MgTm2Ni2 (P4/mbm)

The starting structure is Materials Project mp-1206769.

Method
VASP relaxed the atoms and the lattice in PBE, with PBE PAW potentials (Mg, Ni_pv, Tm_3), a 520 eV cutoff, Gaussian smearing of 0.1 eV and 4×4×7 k-points along the computed cell's own vectors. The spins are collinear and spin–orbit coupling is left out, so no moment has an orbital part. An atom's moment is the part within a sphere round it, so the atoms' moments needn't add up to the cell's.

Computing times, on virtual CPUs of a shared Intel Xeon server
Method | k-points | Work | Runs | Total CPU time
PBE (VASP) | 4×4×7 | 1 cell of 10 atoms, relaxed | 8 | 6.5 h
A total includes any relaxation, mostly from another method's geometry, and further runs for band edges, spin states, other properties or references, whose cells and meshes can differ.

The 4f electrons of Tm are frozen in the core, as in Tm³⁺, so no computed moment includes theirs. By Hund's rules the free ion has 7 μB, from spin and orbit together, and a crystal's field can lower that. The PBE formation energy is against the pure elements, each relaxed by the same method, and has no fitted corrections. In a test on known compounds, such values lay typically 0.05 eV per atom from measured enthalpies, and over 0.18 in one case of ten. It doesn't show whether the crystal is stable against other compounds.

Structure
The crystal is tetragonal, P4/mbm (No. 127), with a = 7.263 Å, c = 3.683 Å. These and the sites are of the conventional cell, and the computed one has 10 atoms.

Element | Site | Position | Spin moment in PBE, without the 4f electrons of Tm (μB)
Mg | 2a | 0, 0, 0 | 0.00
Ni | 4g | 0.3774, 0.1226, 0 | 0.00
Tm | 4h | 0.1709, 0.3291, 1/2 | 0.00

Results
Property | Method and value
Net spin moment of the 10-atom cell, without the 4f electrons of Tm | PBE gives 0.00 μB
Formation energy | PBE gives −0.408 eV/atom
Volume | PBE gives 19.43 Å³ per atom

In PBE the state given has no atom with a moment of 0.1 μB or more, and no gap or one of under 0.1 eV. Its spins started with sizes of 1.5 μB on Ni. The crystal was first relaxed from a start with parallel spins, and two other patterns of signs were then tried at that geometry. Both ended with much the same moments as the first. An order that wasn't tried may lie lower. The relaxation kept the symmetry of the atoms and their starting spins. Any distortions of under 0.02 Å were then averaged out.